Relaxed structures: Hf3PtS2Se6

In Hf3PtS2Se6, every Hf atom was replaced by Zr or Sn. Each began in the structure of Hf3PtS2Se6, and the atoms and the lattice relaxed within its symmetry.

Zr3PtS2Se6 (P2/m), unstable to distortion according to a learned potential, relaxed in rev-vdW-DF2 (VASP):
{"group": "P2/m", "cell": {"a": 6.321, "b": 3.713, "c": 12.034, "beta": 90.84}, "sites": [["Pt", "1e", 0.5, 0.5, 0], ["S", "2m", 0.3592, 0, 0.1084], ["Se", "2m", 0.3385, 0, 0.6345], ["Se", "2n", 0.1611, 0.5, 0.3628], ["Se", "2n", 0.1729, 0.5, 0.8664], ["Zr", "1a", 0, 0, 0], ["Zr", "1c", 0, 0, 0.5], ["Zr", "1h", 0.5, 0.5, 0.5]]}

Zr3PtS2Se6 (P2/m), unstable to distortion according to a learned potential, relaxed in r2SCAN+D3(BJ) (VASP):
{"group": "P2/m", "cell": {"a": 6.364, "b": 3.719, "c": 12.089, "beta": 90.77}, "sites": [["Pt", "1e", 0.5, 0.5, 0], ["S", "2m", 0.3589, 0, 0.1057], ["Se", "2m", 0.3377, 0, 0.6318], ["Se", "2n", 0.1621, 0.5, 0.3659], ["Se", "2n", 0.1762, 0.5, 0.87], ["Zr", "1a", 0, 0, 0], ["Zr", "1c", 0, 0, 0.5], ["Zr", "1h", 0.5, 0.5, 0.5]]}

Sn3PtS2Se6 (P2/m), relaxed in rev-vdW-DF2 (VASP):
{"group": "P2/m", "cell": {"a": 6.558, "b": 3.781, "c": 11.744, "beta": 91.0}, "sites": [["Pt", "1e", 0.5, 0.5, 0], ["S", "2m", 0.3584, 0, 0.1045], ["Se", "2m", 0.3376, 0, 0.6375], ["Se", "2n", 0.1628, 0.5, 0.3602], ["Se", "2n", 0.1838, 0.5, 0.8699], ["Sn", "1a", 0, 0, 0], ["Sn", "1c", 0, 0, 0.5], ["Sn", "1h", 0.5, 0.5, 0.5]]}

Sn3PtS2Se6 (P2/m), relaxed in r2SCAN+D3(BJ) (VASP):
{"group": "P2/m", "cell": {"a": 6.489, "b": 3.746, "c": 12.017, "beta": 90.94}, "sites": [["Pt", "1e", 0.5, 0.5, 0], ["S", "2m", 0.3566, 0, 0.1018], ["Se", "2m", 0.3373, 0, 0.6323], ["Se", "2n", 0.1627, 0.5, 0.3658], ["Se", "2n", 0.1826, 0.5, 0.8743], ["Sn", "1a", 0, 0, 0], ["Sn", "1c", 0, 0, 0.5], ["Sn", "1h", 0.5, 0.5, 0.5]]}
